Cs2PdHgI3Cl3 (Fmm2)

Cs2PdHgI3Cl3 was modelled from Cs2PdHgCl6 (I4/mmm) by replacing 50% of the Cl by I in an ordered pattern.

We optimised the atoms and lattice with plane-wave PBE in our DFT code, keeping the symmetry. We then ran the hybrid HSE06@PBE (GPAW) on the result. For comparison we relaxed it with the machine-learned potential SevenNet-0.

Computing times, on virtual CPUs of a shared Intel Xeon (Granite Rapids) server
Method | k-points | One run
PBE (our DFT code) | 4×4×4 | 2.6 min on 1 CPU
revTPSS (VASP) | 4×4×4 | not given
HSE06@PBE (GPAW) | 2×2×2 | not given
SevenNet-0 | n/a | under 1 s on 1 CPU
One run is the wall time to compute the 10-atom cell from scratch, at fixed geometry with those k-points, plus any analysis of its bands, orbitals and charges, which differs between methods.

A machine-learned potential finds that this structure, once disturbed, distorts and gains at least 10 meV per atom. The HSE06@PBE k-mesh misses a band edge, which was reached by a step of 0.29 eV along the PBE bands. Spin-orbit coupling is left out of the properties listed below, though the crystal holds Hg and I. The formation energy's elemental references include the I2 molecule. In PBE, the valence edge lies off the points of symmetry and was only roughly located, which at times puts the hole mass 10% or more off.

The crystal is orthorhombic (Fmm2). Its primitive cell in fractional coordinates:
a, b, c = 8.089, 8.089, 8.377 Å; α, β, γ = 120.14°, 120.14°, 87.7°
Cl 0.7141 0.7141 0
Cl 0.2217 0.8036 0
Cl 0.8036 0.2217 0
I 0.2815 0.2815 0
I 0.2123 0.2123 0.4401
I 0.7722 0.7722 0.5599
Pd 0.0109 0.0109 0
Cs 0.7369 0.2369 0.5
Cs 0.2369 0.7369 0.5
Hg 0.5099 0.5099 0

Band gap (eV): PBE gives 1.35, HSE06@PBE gives 2.30
Formation energy (eV/atom): PBE gives −1.057, SevenNet-0 gives −1.081
Volume per atom (Å³): PBE gives 39.31, SevenNet-0 gives 39.37
Harmonic-mean electron mass (m_e): PBE gives 1.133
Harmonic-mean hole mass (m_e): PBE gives 1.47
Mean electronic permittivity: PBE gives 5.04

In PBE the gap is indirect; the valence edge is mainly Pd d and I p; the conduction edge is mainly I p, Pd d and Cl p. Local-orbital PW91 in the program SIESTA disagrees on the harmonic-mean hole mass, giving 0.89 m_e.

At 0 K, PBE finds a vibration that is very soft or unstable.